IrCo2 (Immm)

The starting structure is that of Co (Fm-3m), with 1/3 of the Co replaced by Ir in one ordered arrangement.

Quantum ESPRESSO relaxed the cell in PBEsol, with GBRV 1.5 ultrasoft PBEsol pseudopotentials, cutoffs of 45 Ry for the orbitals and 360 Ry for the density, and Gaussian smearing of 0.1 eV. A copy was also relaxed with the machine-learned potential SevenNet-l3i5.

Computing times, on virtual CPUs of a shared server
Method | k-points | One run
PBEsol (Quantum ESPRESSO) | 16×16×16 | 85 s on 8 CPUs
SevenNet-l3i5 | n/a | under 1 s on 1 CPU
One run is the wall time to compute the 3-atom cell from scratch, at fixed geometry with those k-points, plus any analysis of its bands, orbitals and charges, which differs between methods.

The density of states is a broadened average over interpolated bands, and can be 20% or more from the value at the Fermi level itself. The properties listed below are for a state without spin. A further run found that under PBEsol a magnetic state lies lower, so the missing moment comes from the set-up and isn't that functional's prediction. The Fermi velocity is from interpolated bands, which at times puts it 10 to 20% too low.

Property | PBEsol | SevenNet-l3i5
Formation energy (eV/atom) | 0.077 | 0.025
Volume per atom (Å³) | 11.35 | 12.05
Bulk modulus (GPa) | n/a | 225
Density of states at E_F (states/eV per atom) | 1.44 | n/a
Mean Fermi velocity (10⁵ m/s) | 2.8 | n/a

It has no band gap in PBEsol, and the states at the Fermi level are mainly Co d and Ir d.

At 0 K, SevenNet-l3i5 finds it unstable, with imaginary vibration in a supercell of 48 atoms (down to 44i cm⁻¹). In PBEsol it is unstable against its elements, as long as it has no moment.

The crystal is orthorhombic, Immm (No. 71), with a = 2.571 Å, b = 3.533 Å, c = 7.498 Å. Its sites are Co 4i (0, 0, 0.333); Ir 2a (0, 0, 0).